Relaxed structures: Pd8Ag

Biaxial strain was applied to Pd8Ag in the (001) plane. Positive strain is tensile. The atoms and the rest of the lattice relaxed, so that the only stress is the imposed one.

Pd8Ag (I4/mmm), relaxed in PBEsol (VASP):
{"group": "I4/mmm", "cell": {"a": 8.25, "c": 3.899}, "sites": [["Ag", "2a", 0, 0, 0], ["Pd", "8h", 0.1675, 0.1675, 0.5], ["Pd", "8i", 0, 0.3341, 0]]}

Pd8Ag (I4/mmm), +1.2% biaxial strain in the (001) plane, relaxed in r2SCAN (VASP):
{"group": "I4/mmm", "cell": {"a": 8.437, "c": 3.868}, "sites": [["Ag", "2a", 0, 0, 0], ["Pd", "8h", 0.1675, 0.1675, 0.5], ["Pd", "8i", 0, 0.3339, 0]]}

Pd8Ag (I4/mmm), +1.2% biaxial strain in the (001) plane, relaxed in PBEsol (VASP):
{"group": "I4/mmm", "cell": {"a": 8.349, "c": 3.83}, "sites": [["Ag", "2a", 0, 0, 0], ["Pd", "8h", 0.1677, 0.1677, 0.5], ["Pd", "8i", 0, 0.334, 0]]}

Pd8Ag (I4/mmm), +2.4% biaxial strain in the (001) plane, relaxed in r2SCAN (VASP):
{"group": "I4/mmm", "cell": {"a": 8.537, "c": 3.795}, "sites": [["Ag", "2a", 0, 0, 0], ["Pd", "8h", 0.1677, 0.1677, 0.5], ["Pd", "8i", 0, 0.3337, 0]]}

Pd8Ag (I4/mmm), +2.4% biaxial strain in the (001) plane, relaxed in PBEsol (VASP):
{"group": "I4/mmm", "cell": {"a": 8.448, "c": 3.758}, "sites": [["Ag", "2a", 0, 0, 0], ["Pd", "8h", 0.1678, 0.1678, 0.5], ["Pd", "8i", 0, 0.3339, 0]]}

Pd8Ag (I4/mmm), +3.6% biaxial strain in the (001) plane, relaxed in r2SCAN (VASP):
{"group": "I4/mmm", "cell": {"a": 8.637, "c": 3.72}, "sites": [["Ag", "2a", 0, 0, 0], ["Pd", "8h", 0.1678, 0.1678, 0.5], ["Pd", "8i", 0, 0.3336, 0]]}

Pd8Ag (I4/mmm), +3.6% biaxial strain in the (001) plane, relaxed in PBEsol (VASP):
{"group": "I4/mmm", "cell": {"a": 8.547, "c": 3.685}, "sites": [["Ag", "2a", 0, 0, 0], ["Pd", "8h", 0.1679, 0.1679, 0.5], ["Pd", "8i", 0, 0.3338, 0]]}

Pd8Ag (I4/mmm), +3.6% biaxial strain in the (001) plane, other dimensions held, relaxed in r2SCAN (VASP):
{"group": "I4/mmm", "cell": {"a": 8.637, "c": 3.94}, "sites": [["Ag", "2a", 0, 0, 0], ["Pd", "8h", 0.1679, 0.1679, 0.5], ["Pd", "8i", 0, 0.3341, 0]]}

Pd8Ag (I4/mmm), +3.6% biaxial strain in the (001) plane, other dimensions held, relaxed in PBEsol (VASP):
{"group": "C2/m", "cell": {"a": 9.394, "b": 8.547, "c": 3.901, "beta": 114.52}, "sites": [["Ag", "2a", 0, 0, 0], ["Pd", "4g", 0, 0.3342, 0], ["Pd", "4i", 0.1657, 0.5, 0.6657], ["Pd", "8j", 0.1681, 0.1681, 0.6681]]}
